Relaxed structures: CuS2

The amount of Te in CuS2 was varied, by putting it in place of one S atom in cells of 24 and 12 atoms. In each cell the atoms and the lattice relaxed.

Te substituting for S in CuS2 (Pa-3), 6.25% Te, relaxed in PBE (VASP):
{"group": "R3", "cell": {"a": 8.314, "c": 20.426}, "sites": [["Cu", "3a", 0, 0, 0.178], ["Cu", "3a", 0, 0, 0.6781], ["Cu", "9b", 0.0003, 0.4995, 0.1773], ["Cu", "9b", 0.1762, 0.8216, 0.0119], ["S", "3a", 0, 0, 0.3794], ["S", "3a", 0, 0, 0.4797], ["S", "3a", 0, 0, 0.869], ["S", "9b", 0.0318, 0.2644, 0.745], ["S", "9b", 0.0335, 0.2659, 0.2438], ["S", "9b", 0.1006, 0.7023, 0.7791], ["S", "9b", 0.1021, 0.7008, 0.278], ["Te", "3a", 0, 0, 0.985]]}

Te substituting for S in CuS2 (Pa-3), 12.5% Te, relaxed in PBE (VASP):
{"group": "R3", "cell": {"a": 8.387, "c": 10.393}, "sites": [["Cu", "3a", 0, 0, 0.2511], ["Cu", "9b", 0.0211, 0.5107, 0.2463], ["S", "3a", 0, 0, 0.6367], ["S", "9b", 0.038, 0.2673, 0.1192], ["S", "9b", 0.1025, 0.6993, 0.0492], ["Te", "3a", 0, 0, 0.8678]]}
